Relaxed structures: Cd4ZnTe5

Biaxial strain was applied to Cd4ZnTe5 in the (001) plane. Positive strain is tensile. Indices refer to the conventional cell of the ordered crystal (Cm). On the cubic axes of the simpler crystal in which Zn and Cd aren't told apart, (001) is of the type {311}. The atoms and the rest of the lattice relaxed, so that the only stress is the imposed one.

Cd4ZnTe5 (Cm), -0.5% biaxial strain in the (001) plane, relaxed in PBEsol (GPAW):
{"group": "Cm", "cell": {"a": 14.894, "b": 4.487, "c": 11.08, "beta": 118.95}, "sites": [["Cd", "2a", 0.1037, 0.5, 0.4027], ["Cd", "2a", 0.1963, 0, 0.7968], ["Cd", "2a", 0.3025, 0.5, 0.2082], ["Cd", "2a", 0.4967, 0.5, 0.9901], ["Te", "2a", 0.0976, 0.5, 0.1467], ["Te", "2a", 0.2106, 0, 0.5539], ["Te", "2a", 0.2975, 0.5, 0.9529], ["Te", "2a", 0.404, 0, 0.3651], ["Te", "2a", 0.4902, 0.5, 0.7334], ["Zn", "2a", 0.4009, 0, 0.6001]]}

Cd4ZnTe5 (Cm), -1% biaxial strain in the (001) plane, relaxed in PBEsol (GPAW):
{"group": "Cm", "cell": {"a": 14.82, "b": 4.465, "c": 11.095, "beta": 118.51}, "sites": [["Cd", "2a", 0.0032, 0, 0.0103], ["Cd", "2a", 0.1974, 0, 0.7918], ["Cd", "2a", 0.3034, 0.5, 0.2033], ["Cd", "2a", 0.3962, 0, 0.5977], ["Te", "2a", 0.0099, 0, 0.2665], ["Te", "2a", 0.0961, 0.5, 0.6347], ["Te", "2a", 0.2026, 0, 0.0468], ["Te", "2a", 0.2896, 0.5, 0.446], ["Te", "2a", 0.4026, 0, 0.8531], ["Zn", "2a", 0.099, 0.5, 0.3999]]}

Cd4ZnTe5 (Cm), -1.5% biaxial strain in the (001) plane, relaxed in PBEsol (GPAW):
{"group": "Cm", "cell": {"a": 14.745, "b": 4.442, "c": 11.111, "beta": 118.08}, "sites": [["Cd", "2a", 0.003, 0, 0.0106], ["Cd", "2a", 0.1972, 0, 0.7919], ["Cd", "2a", 0.3032, 0.5, 0.2033], ["Cd", "2a", 0.3961, 0, 0.5981], ["Te", "2a", 0.01, 0, 0.2663], ["Te", "2a", 0.0963, 0.5, 0.6345], ["Te", "2a", 0.2028, 0, 0.0465], ["Te", "2a", 0.2898, 0.5, 0.4459], ["Te", "2a", 0.4028, 0, 0.853], ["Zn", "2a", 0.0989, 0.5, 0.3999]]}

Cd4ZnTe5 (Cm), -1.5% biaxial strain in the (001) plane, other dimensions held, relaxed in PBEsol (GPAW):
{"group": "Cm", "cell": {"a": 14.745, "b": 4.442, "c": 11.026, "beta": 119.02}, "sites": [["Cd", "2a", 0.0033, 0, 0.0109], ["Cd", "2a", 0.1974, 0, 0.7918], ["Cd", "2a", 0.3035, 0.5, 0.2036], ["Cd", "2a", 0.3964, 0, 0.5979], ["Te", "2a", 0.0099, 0, 0.2666], ["Te", "2a", 0.096, 0.5, 0.6342], ["Te", "2a", 0.2025, 0, 0.0464], ["Te", "2a", 0.2894, 0.5, 0.4458], ["Te", "2a", 0.4027, 0, 0.8532], ["Zn", "2a", 0.0988, 0.5, 0.3997]]}
